Relaxed structures: ZrN

In ZrN, every Zr atom was replaced by Ti, Nb or Hf. Each began in the structure of ZrN, and the atoms and the lattice relaxed within its symmetry.

ZrN (Fm-3m), relaxed in WC (GPAW):
{"group": "Fm-3m", "cell": {"a": 4.549}, "sites": [["N", "4a", 0, 0, 0], ["Zr", "4b", 0, 0, 0.5]]}

TiN (Fm-3m), relaxed in WC (GPAW):
{"group": "Fm-3m", "cell": {"a": 4.215}, "sites": [["N", "4a", 0, 0, 0], ["Ti", "4b", 0, 0, 0.5]]}

NbN (Fm-3m), unstable to distortion according to a learned potential, relaxed in WC (GPAW):
{"group": "Fm-3m", "cell": {"a": 4.378}, "sites": [["N", "4a", 0, 0, 0], ["Nb", "4b", 0, 0, 0.5]]}

TiN (Fm-3m), held on the lattice of ZrN, relaxed in PBEsol (VASP):
{"group": "Fm-3m", "cell": {"a": 4.554}, "sites": [["N", "4a", 0, 0, 0], ["Ti", "4b", 0, 0, 0.5]]}

TiN (Fm-3m), held on the lattice of ZrN, relaxed in WC (GPAW):
{"group": "Fm-3m", "cell": {"a": 4.549}, "sites": [["N", "4a", 0, 0, 0], ["Ti", "4b", 0, 0, 0.5]]}
